Relaxed structures: Li10Zn4O9

Biaxial strain was applied to Li10Zn4O9 in the (001) plane. Positive strain is tensile. Indices refer to the conventional cell of the ordered crystal (P42/nmc). The atoms and the rest of the lattice relaxed, so that the only stress is the imposed one.

Li10Zn4O9 (P42/nmc), relaxed in HSE06:
{"group": "P4_2/nmc", "origin": 2, "cell": {"a": 9.686, "c": 4.624}, "sites": [["Li", "4d", 0.25, 0.25, 0.423], ["Li", "16h", 0.0629, 0.1059, 0.4628], ["O", "2b", 0.25, 0.75, 0.75], ["O", "8f", 0.0766, 0.5766, 0.25], ["O", "8g", 0.0924, 0.25, 0.1833], ["Zn", "8g", 0.0875, 0.75, 0.0173]]}

Li10Zn4O9 (P42/nmc), relaxed in PBEsol:
{"group": "P4_2/nmc", "origin": 2, "cell": {"a": 9.661, "c": 4.632}, "sites": [["Li", "4d", 0.25, 0.25, 0.4178], ["Li", "16h", 0.0618, 0.1066, 0.4597], ["O", "2b", 0.25, 0.75, 0.75], ["O", "8f", 0.0765, 0.5765, 0.25], ["O", "8g", 0.0926, 0.25, 0.1791], ["Zn", "8g", 0.0882, 0.75, 0.019]]}

Li10Zn4O9 (P42/nmc), relaxed in r2SCAN:
{"group": "P4_2/nmc", "origin": 2, "cell": {"a": 9.666, "c": 4.624}, "sites": [["Li", "4d", 0.25, 0.25, 0.4206], ["Li", "16h", 0.0627, 0.1059, 0.4611], ["O", "2b", 0.25, 0.75, 0.75], ["O", "8f", 0.0765, 0.5765, 0.25], ["O", "8g", 0.0924, 0.25, 0.1809], ["Zn", "8g", 0.0883, 0.75, 0.0184]]}

Li10Zn4O9 (P42/nmc), relaxed in r2SCAN+D3(BJ)-ATM:
{"group": "P4_2/nmc", "origin": 2, "cell": {"a": 9.63, "c": 4.606}, "sites": [["Li", "4d", 0.25, 0.25, 0.4215], ["Li", "16h", 0.0628, 0.1059, 0.4612], ["O", "2b", 0.25, 0.75, 0.75], ["O", "8f", 0.0762, 0.5762, 0.25], ["O", "8g", 0.0925, 0.25, 0.1814], ["Zn", "8g", 0.0883, 0.75, 0.0185]]}

Li10Zn4O9 (P42/nmc), +0.5% biaxial strain in the (001) plane, relaxed in HSE06:
{"group": "P4_2/nmc", "origin": 2, "cell": {"a": 9.734, "c": 4.606}, "sites": [["Li", "4d", 0.25, 0.25, 0.4227], ["Li", "16h", 0.063, 0.1059, 0.4628], ["O", "2b", 0.25, 0.75, 0.75], ["O", "8f", 0.0767, 0.5767, 0.25], ["O", "8g", 0.0923, 0.25, 0.183], ["Zn", "8g", 0.0874, 0.75, 0.0173]]}

Li10Zn4O9 (P42/nmc), +0.5% biaxial strain in the (001) plane, relaxed in PBEsol:
{"group": "P4_2/nmc", "origin": 2, "cell": {"a": 9.709, "c": 4.614}, "sites": [["Li", "4d", 0.25, 0.25, 0.4175], ["Li", "16h", 0.0619, 0.1065, 0.4597], ["O", "2b", 0.25, 0.75, 0.75], ["O", "8f", 0.0767, 0.5767, 0.25], ["O", "8g", 0.0925, 0.25, 0.1788], ["Zn", "8g", 0.0881, 0.75, 0.019]]}

Li10Zn4O9 (P42/nmc), +0.5% biaxial strain in the (001) plane, relaxed in r2SCAN:
{"group": "P4_2/nmc", "origin": 2, "cell": {"a": 9.715, "c": 4.607}, "sites": [["Li", "4d", 0.25, 0.25, 0.4203], ["Li", "16h", 0.0628, 0.1059, 0.461], ["O", "2b", 0.25, 0.75, 0.75], ["O", "8f", 0.0766, 0.5766, 0.25], ["O", "8g", 0.0923, 0.25, 0.1806], ["Zn", "8g", 0.0881, 0.75, 0.0184]]}

Li10Zn4O9 (P42/nmc), +0.5% biaxial strain in the (001) plane, relaxed in r2SCAN+D3(BJ)-ATM:
{"group": "P4_2/nmc", "origin": 2, "cell": {"a": 9.678, "c": 4.588}, "sites": [["Li", "4d", 0.25, 0.25, 0.4212], ["Li", "16h", 0.0629, 0.1058, 0.4612], ["O", "2b", 0.25, 0.75, 0.75], ["O", "8f", 0.0764, 0.5764, 0.25], ["O", "8g", 0.0925, 0.25, 0.1811], ["Zn", "8g", 0.0881, 0.75, 0.0185]]}

Li10Zn4O9 (P42/nmc), +1% biaxial strain in the (001) plane, relaxed in HSE06:
{"group": "P4_2/nmc", "origin": 2, "cell": {"a": 9.783, "c": 4.589}, "sites": [["Li", "4d", 0.25, 0.25, 0.4225], ["Li", "16h", 0.063, 0.1058, 0.4628], ["O", "2b", 0.25, 0.75, 0.75], ["O", "8f", 0.0769, 0.5769, 0.25], ["O", "8g", 0.0922, 0.25, 0.1828], ["Zn", "8g", 0.0873, 0.75, 0.0173]]}

Li10Zn4O9 (P42/nmc), +1% biaxial strain in the (001) plane, relaxed in PBEsol:
{"group": "P4_2/nmc", "origin": 2, "cell": {"a": 9.757, "c": 4.597}, "sites": [["Li", "4d", 0.25, 0.25, 0.4172], ["Li", "16h", 0.062, 0.1065, 0.4596], ["O", "2b", 0.25, 0.75, 0.75], ["O", "8f", 0.0768, 0.5768, 0.25], ["O", "8g", 0.0924, 0.25, 0.1785], ["Zn", "8g", 0.088, 0.75, 0.019]]}

Li10Zn4O9 (P42/nmc), +1% biaxial strain in the (001) plane, relaxed in r2SCAN:
{"group": "P4_2/nmc", "origin": 2, "cell": {"a": 9.763, "c": 4.589}, "sites": [["Li", "4d", 0.25, 0.25, 0.4201], ["Li", "16h", 0.0629, 0.1058, 0.461], ["O", "2b", 0.25, 0.75, 0.75], ["O", "8f", 0.0768, 0.5768, 0.25], ["O", "8g", 0.0922, 0.25, 0.1803], ["Zn", "8g", 0.088, 0.75, 0.0184]]}

Li10Zn4O9 (P42/nmc), +1% biaxial strain in the (001) plane, relaxed in r2SCAN+D3(BJ)-ATM:
{"group": "P4_2/nmc", "origin": 2, "cell": {"a": 9.726, "c": 4.57}, "sites": [["Li", "4d", 0.25, 0.25, 0.421], ["Li", "16h", 0.063, 0.1058, 0.4611], ["O", "2b", 0.25, 0.75, 0.75], ["O", "8f", 0.0765, 0.5765, 0.25], ["O", "8g", 0.0924, 0.25, 0.1808], ["Zn", "8g", 0.088, 0.75, 0.0185]]}

Li10Zn4O9 (P42/nmc), +1.5% biaxial strain in the (001) plane, relaxed in HSE06:
{"group": "P4_2/nmc", "origin": 2, "cell": {"a": 9.831, "c": 4.572}, "sites": [["Li", "4d", 0.25, 0.25, 0.4223], ["Li", "16h", 0.063, 0.1058, 0.4628], ["O", "2b", 0.25, 0.75, 0.75], ["O", "8f", 0.077, 0.577, 0.25], ["O", "8g", 0.0921, 0.25, 0.1825], ["Zn", "8g", 0.0872, 0.75, 0.0172]]}

Li10Zn4O9 (P42/nmc), +1.5% biaxial strain in the (001) plane, relaxed in PBEsol:
{"group": "P4_2/nmc", "origin": 2, "cell": {"a": 9.806, "c": 4.579}, "sites": [["Li", "4d", 0.25, 0.25, 0.4169], ["Li", "16h", 0.062, 0.1065, 0.4596], ["O", "2b", 0.25, 0.75, 0.75], ["O", "8f", 0.077, 0.577, 0.25], ["O", "8g", 0.0923, 0.25, 0.1781], ["Zn", "8g", 0.0878, 0.75, 0.019]]}

Li10Zn4O9 (P42/nmc), +1.5% biaxial strain in the (001) plane, relaxed in r2SCAN:
{"group": "P4_2/nmc", "origin": 2, "cell": {"a": 9.811, "c": 4.571}, "sites": [["Li", "4d", 0.25, 0.25, 0.4198], ["Li", "16h", 0.0629, 0.1058, 0.4609], ["O", "2b", 0.25, 0.75, 0.75], ["O", "8f", 0.077, 0.577, 0.25], ["O", "8g", 0.0921, 0.25, 0.18], ["Zn", "8g", 0.0879, 0.75, 0.0184]]}

Li10Zn4O9 (P42/nmc), +1.5% biaxial strain in the (001) plane, relaxed in r2SCAN+D3(BJ)-ATM:
{"group": "P4_2/nmc", "origin": 2, "cell": {"a": 9.775, "c": 4.552}, "sites": [["Li", "4d", 0.25, 0.25, 0.4207], ["Li", "16h", 0.0631, 0.1058, 0.4611], ["O", "2b", 0.25, 0.75, 0.75], ["O", "8f", 0.0767, 0.5767, 0.25], ["O", "8g", 0.0923, 0.25, 0.1805], ["Zn", "8g", 0.0878, 0.75, 0.0184]]}

Li10Zn4O9 (P42/nmc), +1.5% biaxial strain in the (001) plane, other dimensions held, relaxed in HSE06:
{"group": "P4_2/nmc", "origin": 2, "cell": {"a": 9.831, "c": 4.624}, "sites": [["Li", "4d", 0.25, 0.25, 0.4211], ["Li", "16h", 0.0628, 0.1059, 0.4625], ["O", "2b", 0.25, 0.75, 0.75], ["O", "8f", 0.0772, 0.5772, 0.25], ["O", "8g", 0.092, 0.25, 0.182], ["Zn", "8g", 0.0873, 0.75, 0.0172]]}

Li10Zn4O9 (P42/nmc), +1.5% biaxial strain in the (001) plane, other dimensions held, relaxed in PBEsol:
{"group": "P4_2/nmc", "origin": 2, "cell": {"a": 9.806, "c": 4.632}, "sites": [["Li", "4d", 0.25, 0.25, 0.4158], ["Li", "16h", 0.0617, 0.1066, 0.4594], ["O", "2b", 0.25, 0.75, 0.75], ["O", "8f", 0.0772, 0.5772, 0.25], ["O", "8g", 0.0922, 0.25, 0.1777], ["Zn", "8g", 0.088, 0.75, 0.0189]]}

Li10Zn4O9 (P42/nmc), +1.5% biaxial strain in the (001) plane, other dimensions held, relaxed in r2SCAN:
{"group": "P4_2/nmc", "origin": 2, "cell": {"a": 9.811, "c": 4.624}, "sites": [["Li", "4d", 0.25, 0.25, 0.4186], ["Li", "16h", 0.0626, 0.1059, 0.4607], ["O", "2b", 0.25, 0.75, 0.75], ["O", "8f", 0.0772, 0.5772, 0.25], ["O", "8g", 0.092, 0.25, 0.1795], ["Zn", "8g", 0.088, 0.75, 0.0183]]}

Li10Zn4O9 (P42/nmc), +1.5% biaxial strain in the (001) plane, other dimensions held, relaxed in r2SCAN+D3(BJ)-ATM:
{"group": "P4_2/nmc", "origin": 2, "cell": {"a": 9.775, "c": 4.606}, "sites": [["Li", "4d", 0.25, 0.25, 0.4195], ["Li", "16h", 0.0628, 0.1059, 0.4608], ["O", "2b", 0.25, 0.75, 0.75], ["O", "8f", 0.0769, 0.5769, 0.25], ["O", "8g", 0.0921, 0.25, 0.18], ["Zn", "8g", 0.088, 0.75, 0.0183]]}
